Ta2MnRu (Fm-3m)

The starting structure is a calculated one from the Alexandria database (agm002162570).

We optimised the atoms and lattice with plane-wave r2SCAN in our DFT code, keeping the symmetry. For comparison we relaxed it with the hybrid HSE06 (our DFT code), PBEsol (our DFT code) and the machine-learned potential PET-OMat-S.

Computing times, on virtual CPUs of a shared AMD EPYC server
Method | k-points | One run
r2SCAN (our DFT code) | 10×10×10 | 26 s on 1 CPU
r2SCAN (VASP) | 10×10×10 | not given
PBEsol (our DFT code) | 10×10×10 | 19 s on 1 CPU
r2SCAN+SOC (VASP) | 10×10×10 | not given
rMS-RPBEl (VASP) | 10×10×10 | not given
revTPSS (VASP) | 10×10×10 | not given
HSE06 (our DFT code) | 8×8×8 | 45 s on 2 CPUs
HSE12 (our DFT code) | 8×8×8 | 44 s on 2 CPUs
RPA@PBEsol (VASP) | n/a | not given
PET-OMat-S | n/a | under 1 s on 1 CPU
PBEsol+DMFT (w2dynamics) | 16×16×16 | not given
One run is the wall time to compute the 4-atom cell from scratch, at fixed geometry with those k-points, plus any analysis of its bands, orbitals and charges, which differs between methods. The RPA's time for a cell covers about twenty starts of its program, on the primitive cell and several k-meshes, which count as one run. DMFT's k-points and times are for primitive cells, which can have fewer atoms, and one run covers its bands and all the iterations of its loop.

The properties listed below are for a state with no moment on Mn. The formation energy's elemental references include antiferromagnetic fcc Mn. The Fermi velocity is from interpolated bands, which at times puts it 10 to 20% too low. HSE06 tends to make a metal's bands too wide and its moments too large, so a GGA is often nearer to measurement. The density of states is a broadened average over interpolated bands, and can be 20% or more from the value at the Fermi level itself.

The crystal is cubic (Fm-3m). Its primitive cell in extended XYZ format, in Å:
4
Lattice="0 3.1033 3.1033 3.1033 0 3.1033 3.1033 3.1033 0" pbc="T T T"
Mn 0 0 0
Ru 3.103 3.103 3.103
Ta 1.552 1.552 1.552
Ta 4.655 4.655 4.655

Property | r2SCAN | HSE06 | PBEsol | PET-OMat-S
Formation energy (eV/atom) | −0.230 | −0.053 | −0.264 | −0.294
Volume per atom (Å³) | 14.94 | 14.90 | 14.70 | 15.19
Bulk modulus (GPa) | n/a | 269 | 266 | 240
Density of states at E_F (states/eV per atom) | 0.72 | 0.37 | 1.01 | n/a
Shear modulus (GPa) | n/a | 136 | 81 | 78
Debye temperature from elasticity (K) | n/a | 414 | 322 | 317
Highest phonon at Γ (cm⁻¹) | 238 | 271 | 210 | 218
Mean Fermi velocity (10⁵ m/s) | 3.3 | 5.2 | 3.0 | n/a

It has no band gap in r2SCAN, and the states at the Fermi level are mainly Ta d, Ru d and Mn d. It has none in HSE06 or HSE12 either. Dynamical mean-field theory (PBEsol+DMFT in w2dynamics; U = 6 eV and J = 0.76 eV on Mn d; U = 4.7 eV and J = 0.62 eV on Ru d) describes the paramagnet at 600 K. Such results depend on U and J. The paramagnet is a Fermi liquid. It has a mass enhancement of 1.3 and no large unscreened d moment.

At 0 K, r2SCAN finds no imaginary vibration at the zone centre. The RPA's numerical error is about 5 meV per atom in a crystal with a clear gap and 15 in one without (40 in a magnetic metal), or at times three times that, so it doesn't resolve smaller differences. Its formation energies count from magnetic elements whose own energies can be 0.1 to 0.2 eV per atom off. In RPA@PBEsol (VASP), at the r2SCAN geometry and so with some strain energy, this crystal's formation energy from the elements is −0.274 eV/atom.